Relaxed structures: MnS

A uniaxial stress strained MnS along [11-20]. Positive strain is tensile. The atoms and the rest of the lattice relaxed, so that the only stress is the imposed one.

MnS (P63/mmc), -0.8% uniaxial strain along [11-20], spin-polarized, relaxed in PBE (GPAW):
{"group": "Cmcm", "cell": {"a": 3.512, "b": 6.14, "c": 5.932}, "sites": [["Mn", "4a", 0, 0, 0], ["S", "4c", 0, 0.3332, 0.75]]}

MnS (P63/mmc), -1.6% uniaxial strain along [11-20], spin-polarized, relaxed in PBE (GPAW):
{"group": "Cmcm", "cell": {"a": 3.483, "b": 6.147, "c": 5.939}, "sites": [["Mn", "4a", 0, 0, 0], ["S", "4c", 0, 0.333, 0.75]]}

MnS (P63/mmc), -2.4% uniaxial strain along [11-20], spin-polarized, relaxed in PBE (GPAW):
{"group": "Cmcm", "cell": {"a": 3.455, "b": 6.154, "c": 5.945}, "sites": [["Mn", "4a", 0, 0, 0], ["S", "4c", 0, 0.3329, 0.75]]}

MnS (P63/mmc), -2.4% uniaxial strain along [11-20], other dimensions held, spin-polarized, relaxed in PBE (GPAW):
{"group": "Cmcm", "cell": {"a": 3.455, "b": 6.131, "c": 5.925}, "sites": [["Mn", "4a", 0, 0, 0], ["S", "4c", 0, 0.3329, 0.75]]}
